Crystal record: Co2Cu5 (Immm)

The starting structure is that of Cu (Fm-3m), with 2/7 of the Cu replaced by Co in one ordered arrangement.

How was it computed?
r2SCAN: meta-GGA DFT (our DFT code), gave the structure
PBEsol: plane-wave DFT (our DFT code), relaxed for itself
PET-OMat-S: machine-learned potential, relaxed for itself

Computing times, on virtual CPUs of a shared AMD EPYC server
Method | k-points | One run
r2SCAN (our DFT code) | 15×15×15 | 1.9 min on 12 CPUs
r2SCAN (VASP) | 15×15×15 | not given
PBEsol (our DFT code) | 15×15×15 | 2.6 min on 2 CPUs
r2SCAN+rVV10 (our DFT code) | 15×15×15 | 2.2 min on 8 CPUs
MS0 (VASP) | 15×15×15 | not given
PET-OMat-S | n/a | under 1 s on 1 CPU
One run is the wall time to compute the 7-atom cell from scratch, at fixed geometry with those k-points, plus any analysis of its bands, orbitals and charges, which differs between methods.

r2SCAN tends to overstate a metal's moments. The density of states is a broadened average over interpolated bands, and can be 20% or more from the value at the Fermi level itself. The spins were started parallel, and another order may lie lower.

What does the calculation predict?
Property | Method and value
Formation energy (eV/atom) | r2SCAN gives 0.138, PBEsol gives 0.152, PET-OMat-S gives 0.145
Spin moment per atom (μB) | r2SCAN gives 0.54, PBEsol gives 0.43
Volume per atom (Å³) | r2SCAN gives 11.42, PBEsol gives 11.06, PET-OMat-S gives 11.55
Bulk modulus (GPa) | PBEsol gives 183, PET-OMat-S gives 156
Density of states at E_F (states/eV per atom) | r2SCAN gives 0.52, PBEsol gives 1.01
Shear modulus (GPa) | PBEsol gives 69, PET-OMat-S gives 59

It has no band gap in r2SCAN.

What is known of its stability?
At 0 K, PBEsol finds no imaginary vibration at the zone centre. In r2SCAN it is unstable against its elements.

Where are the atoms?
data_Co2Cu5
_symmetry_space_group_name_H-M 'Immm'
_symmetry_Int_Tables_number 71
_cell_length_a 2.479
_cell_length_b 3.624
_cell_length_c 17.801
_cell_angle_alpha 90
_cell_angle_beta 90
_cell_angle_gamma 90
loop_
_atom_site_label
_atom_site_fract_x
_atom_site_fract_y
_atom_site_fract_z
Co1 0 0 0.1425
Cu1 0 0 0
Cu2 0 0 0.428
Cu3 0 0 0.2858